Relaxed structures: Y2PdAu3Ga4

One point defect at a time was put into Y2PdAu3Ga4: Au-on-Y antisite; Au vacancy (4-fold site); Au vacancy (5-fold site). The perfect cell has 30 atoms. Its lattice was held, and the atoms relaxed.

Y2PdAu3Ga4 (P-4m2), relaxed in r2SCAN:
{"group": "P-4m2", "cell": {"a": 4.261, "c": 10.597}, "sites": [["Au", "1b", 0.5, 0.5, 0], ["Au", "2g", 0, 0.5, 0.3625], ["Ga", "1c", 0.5, 0.5, 0.5], ["Ga", "1d", 0, 0, 0.5], ["Ga", "2g", 0, 0.5, 0.1295], ["Pd", "1a", 0, 0, 0], ["Y", "2g", 0, 0.5, 0.7524]]}

Y2PdAu3Ga4 (P-4m2), relaxed in PBEsol:
{"group": "P-4m2", "cell": {"a": 4.218, "c": 10.607}, "sites": [["Au", "1b", 0.5, 0.5, 0], ["Au", "2g", 0, 0.5, 0.3617], ["Ga", "1c", 0.5, 0.5, 0.5], ["Ga", "1d", 0, 0, 0.5], ["Ga", "2g", 0, 0.5, 0.1305], ["Pd", "1a", 0, 0, 0], ["Y", "2g", 0, 0.5, 0.753]]}

A neutral Au-on-Y antisite in Y2PdAu3Ga4 (P-4m2), 30-atom cell, relaxed in r2SCAN:
30
Lattice="-4.2611 -4.2611 0 -8.5222 4.2611 0 0 0 -10.5973" pbc="T T T"
Pd -8.531 0.035 -10.595
Pd -8.514 4.226 -10.595
Au -6.392 -2.131 -10.453
Pd -4.261 0 -10.52
Ga -2.098 -0.061 -9.175
Ga -10.653 0 -9.218
Ga -6.424 0.061 -9.175
Au -8.522 2.131 -8.631
Y -4.277 -2.12 -7.961
Y -4.245 2.12 -7.961
Au -10.653 0 -6.76
Au -6.385 -0.005 -6.709
Au -2.138 0.005 -6.709
Ga -4.253 -4.211 -5.284
Ga -2.178 -2.141 -5.291
Ga -8.531 -0.05 -5.284
Ga -6.344 2.141 -5.291
Ga -6.392 -2.131 -5.233
Ga -4.261 0 -5.232
Au -8.522 2.131 -3.932
Au -4.273 -2.112 -3.752
Au -4.25 2.112 -3.752
Y -10.653 0 -2.67
Y -6.376 -0.006 -2.587
Y -2.146 0.006 -2.587
Ga -8.522 2.131 -1.466
Ga -8.469 -2.112 -1.297
Ga -4.314 -2.149 -1.297
Au -2.142 -2.133 -0.07
Au -6.38 2.133 -0.07

A neutral Au-on-Y antisite in Y2PdAu3Ga4 (P-4m2), 30-atom cell, relaxed in PBEsol:
30
Lattice="-4.2184 -4.2184 0 -8.4365 4.2181 0 0 0 -10.607" pbc="T T T"
Au -6.327 -2.109 -10.455
Pd -4.218 0 -10.529
Ga -2.072 -0.072 -9.181
Ga -10.546 0 -9.206
Ga -6.364 0.072 -9.181
Au -8.436 2.109 -8.618
Y -4.237 -2.099 -7.974
Y -4.199 2.098 -7.974
Au -10.546 0 -6.765
Au -6.335 0.009 -6.732
Au -2.102 -0.009 -6.732
Ga -4.211 -4.17 -5.281
Ga -6.327 -2.109 -5.261
Ga -2.156 -2.119 -5.288
Ga -8.444 -0.049 -5.281
Ga -4.218 0 -5.26
Ga -6.281 2.119 -5.288
Au -8.436 2.109 -3.913
Au -4.238 -2.083 -3.753
Au -4.198 2.083 -3.753
Y -10.546 0 -2.676
Y -6.311 -0.005 -2.579
Y -2.126 0.005 -2.579
Ga -8.436 2.109 -1.467
Ga -8.376 -2.098 -1.311
Ga -4.279 -2.121 -1.311
Au -10.557 2.096 -0.072
Au -6.316 2.122 -0.072
Pd -8.448 0.034 -0.001
Pd -8.425 4.184 -0.001

A neutral Au vacancy (4-fold site) in Y2PdAu3Ga4 (P-4m2), 30-atom cell, relaxed in r2SCAN:
{"group": "C222", "cell": {"a": 6.026, "b": 18.078, "c": 10.597}, "sites": [["Au", "4g", 0, 0.3392, 0], ["Au", "4k", 0.25, 0.25, 0.626], ["Au", "8l", 0.2487, 0.4189, 0.3428], ["Ga", "2c", 0, 0.5, 0.5], ["Ga", "2d", 0, 0, 0.5], ["Ga", "4h", 0, 0.1587, 0.5], ["Ga", "4h", 0, 0.3406, 0.5], ["Ga", "4k", 0.25, 0.25, 0.8623], ["Ga", "8l", 0.1921, 0.0702, 0.0983], ["Pd", "2b", 0, 0.5, 0], ["Pd", "4g", 0, 0.1777, 0], ["Y", "4k", 0.25, 0.25, 0.256], ["Y", "8l", 0.2428, 0.4153, 0.7571]]}

A neutral Au vacancy (4-fold site) in Y2PdAu3Ga4 (P-4m2), 30-atom cell, relaxed in PBEsol:
{"group": "C222", "cell": {"a": 5.966, "b": 17.896, "c": 10.607}, "sites": [["Au", "4g", 0, 0.3398, 0], ["Au", "4k", 0.25, 0.25, 0.627], ["Au", "8l", 0.25, 0.4189, 0.341], ["Ga", "2c", 0, 0.5, 0.5], ["Ga", "2d", 0, 0, 0.5], ["Ga", "4h", 0, 0.1586, 0.5], ["Ga", "4h", 0, 0.3409, 0.5], ["Ga", "4k", 0.25, 0.25, 0.8617], ["Ga", "8l", 0.1856, 0.0683, 0.0979], ["Pd", "2b", 0, 0.5, 0], ["Pd", "4g", 0, 0.1782, 0], ["Y", "4k", 0.25, 0.25, 0.2535], ["Y", "8l", 0.24, 0.4151, 0.7576]]}

A neutral Au vacancy (5-fold site) in Y2PdAu3Ga4 (P-4m2), 30-atom cell, relaxed in r2SCAN:
29
Lattice="-4.2611 -4.2611 0 -8.5222 4.2611 0 0 0 -10.5973" pbc="T T T"
Au -6.392 -2.131 -10.582
Pd -4.261 0 -10.589
Ga -10.653 0 -9.201
Ga -6.419 0.033 -9.242
Ga -2.103 -0.033 -9.242
Y -4.278 -2.117 -7.977
Y -8.522 2.131 -7.975
Y -4.245 2.117 -7.977
Au -2.079 -0.056 -6.748
Au -10.653 0 -6.674
Au -6.443 0.056 -6.748
Ga -6.392 -2.131 -5.338
Ga -4.261 0 -5.333
Ga -8.511 0.255 -5.09
Ga -10.39 2.141 -5.079
Ga -6.654 2.12 -5.079
Ga -8.533 4.006 -5.09
Au -4.202 -2.19 -3.927
Au -8.581 -2.071 -3.927
Y -6.362 -0.03 -2.654
Y -2.16 0.03 -2.654
Y -10.653 0 -2.645
Ga -8.522 2.131 -1.666
Ga -4.263 -2.127 -1.404
Ga -4.259 2.127 -1.404
Pd -8.537 0.04 -0.078
Au -10.599 2.107 -0.076
Au -6.445 2.154 -0.076
Pd -8.508 4.222 -0.078

A neutral Au vacancy (5-fold site) in Y2PdAu3Ga4 (P-4m2), 30-atom cell, relaxed in PBEsol:
29
Lattice="-4.2184 -4.2184 0 -8.4365 4.2181 0 0 0 -10.607" pbc="T T T"
Au -6.327 -2.109 -10.575
Pd -4.218 0 -10.586
Ga -10.546 0 -9.211
Ga -6.36 0.044 -9.239
Ga -2.077 -0.044 -9.239
Y -4.238 -2.095 -8.004
Y -8.436 2.109 -7.979
Y -4.199 2.095 -8.004
Au -2.047 -0.067 -6.754
Au -6.39 0.067 -6.754
Au -10.546 0 -6.69
Ga -6.327 -2.109 -5.345
Ga -4.218 0 -5.34
Ga -8.432 0.246 -5.08
Ga -10.295 2.113 -5.07
Ga -6.578 2.105 -5.07
Ga -8.441 3.972 -5.08
Au -4.165 -2.163 -3.911
Au -8.49 -2.055 -3.911
Y -10.546 0 -2.641
Y -6.289 -0.039 -2.643
Y -2.148 0.039 -2.643
Ga -8.436 2.109 -1.742
Ga -4.223 -2.104 -1.403
Ga -4.214 2.104 -1.403
Pd -8.45 0.051 -0.089
Au -10.476 2.085 -0.096
Au -6.397 2.133 -0.096
Pd -8.423 4.167 -0.089
